Monoclinic Mo3FeN4 from first principles

The starting structure is that of MoN (P6_3/mmc), with 1/4 of the Mo replaced by Fe in one ordered arrangement.

Method
Structure relaxed by PBE in the program VASP. Relaxed separately: the machine-learned potential MACE-MPA-0.

Computing times, on virtual CPUs of a shared server
Method | k-points | One run
PBE (VASP) | 7×13×7 | 2.9 min on 8 CPUs
MACE-MPA-0 | n/a | under 1 s on 1 CPU
One run is the wall time to compute the 8-atom cell from scratch, at fixed geometry with those k-points, plus any analysis of its bands, orbitals and charges, which differs between methods.

A machine-learned potential finds that this structure, once disturbed, distorts and gains at least 7 meV per atom. The density of states is a broadened average over interpolated bands, and can be 20% or more from the value at the Fermi level itself. The spins were started parallel, and another order may lie lower. The k-mesh alone can make changes of about 3% in the density of states, so its trend here is hardly resolved.

Structure
{"space_group": "P2/m (No. 10)", "abc_angstrom": [4.943, 2.844, 5.589], "angles": [90, 90.99, 90], "sites": [["N", "2n", 0.1718, 0.5, 0.7508], ["N", "2m", 0.3314, 0, 0.2463], ["Fe", "1a", 0, 0, 0], ["Mo", "1c", 0, 0, 0.5], ["Mo", "1e", 0.5, 0.5, 0], ["Mo", "1h", 0.5, 0.5, 0.5]]}

Properties
Formation energy (eV/atom): PBE gives −0.262, MACE-MPA-0 gives −0.297
Spin moment per atom (μB): PBE gives 0.33
Volume per atom (Å³): PBE gives 9.82, MACE-MPA-0 gives 9.57
Bulk modulus (GPa): MACE-MPA-0 gives 348
Density of states at E_F (states/eV per atom): PBE gives 0.59

It has no band gap in PBE, and the states at the Fermi level are mainly Mo d and Fe d.

Stability
At 0 K, MACE-MPA-0 finds it unstable, with imaginary vibration in a supercell of 32 atoms (down to 75i cm⁻¹).